RbAg2RhF6 (R-3)

The starting structure is a calculated one from the Alexandria database (agm004956783).

Structure relaxed by r2SCAN in our DFT code. Also run on that structure: the hybrid HSE06 (Quantum ESPRESSO). Relaxed separately: PBEsol (our DFT code) and the machine-learned potential SevenNet-l3i5.

Computing times, on virtual CPUs of a shared AMD EPYC server
Method | k-points | One run
r2SCAN (our DFT code) | 5×5×5 | 45 s on 1 CPU
PBEsol (our DFT code) | 5×5×5 | 27 s on 1 CPU
SCAN+rVV10 (VASP) | 5×5×5 | not given
r2SCAN+D3(BJ)-ATM+SOC (our DFT code) | 5×5×5 | 53 s on 1 CPU
r2SCANh (VASP) | 3×3×3 | not given
HSE06 (Quantum ESPRESSO) | 3×3×3 | not given
SevenNet-l3i5 | n/a | under 1 s on 1 CPU
One run is the wall time to compute the 10-atom cell from scratch, at fixed geometry with those k-points, plus any analysis of its bands, orbitals and charges, which differs between methods.

Band gap (eV): r2SCAN gives 2.13, HSE06 gives 3.63, PBEsol gives 1.39
Formation energy (eV/atom): r2SCAN gives −1.815, PBEsol gives −1.526, SevenNet-l3i5 gives −1.635
Volume per atom (Å³): r2SCAN gives 16.50, PBEsol gives 16.40, SevenNet-l3i5 gives 17.57
Mean static permittivity: r2SCAN gives 6.1, PBEsol gives 6.8
Bulk modulus (GPa): PBEsol gives 39, SevenNet-l3i5 gives 36
Harmonic-mean electron mass (m_e): r2SCAN gives 0.578, PBEsol gives 0.563

In r2SCAN the gap is indirect; the valence edge is mainly Rh d and F p; the conduction edge is mainly Ag s and Rb s.

At 0 K, r2SCAN finds no imaginary vibration at the zone centre, though SevenNet-l3i5 finds it unstable, with imaginary vibration in a supercell of 80 atoms (down to 39i cm⁻¹).

The crystal is trigonal (R-3). Its primitive cell in POSCAR format:
RbAg2RhF6
1.0
-2.8225 -4.3274 3.1379
-6.0446 0.0496 0
-2.8225 -4.3274 -3.1379
F Rb Rh Ag
6 1 1 2
Direct
0.4367 0.6689 0.155
0.5633 0.3311 0.845
0.155 0.4367 0.6689
0.845 0.5633 0.3311
0.6689 0.155 0.4367
0.3311 0.845 0.5633
0 0 0
0.5 0.5 0.5
0.2748 0.2748 0.2748
0.7252 0.7252 0.7252

Rb has 6 F at 2.74 Å; Ag has 6 F at 2.34 to 2.66 Å; Rh has 6 F at 1.99 Å.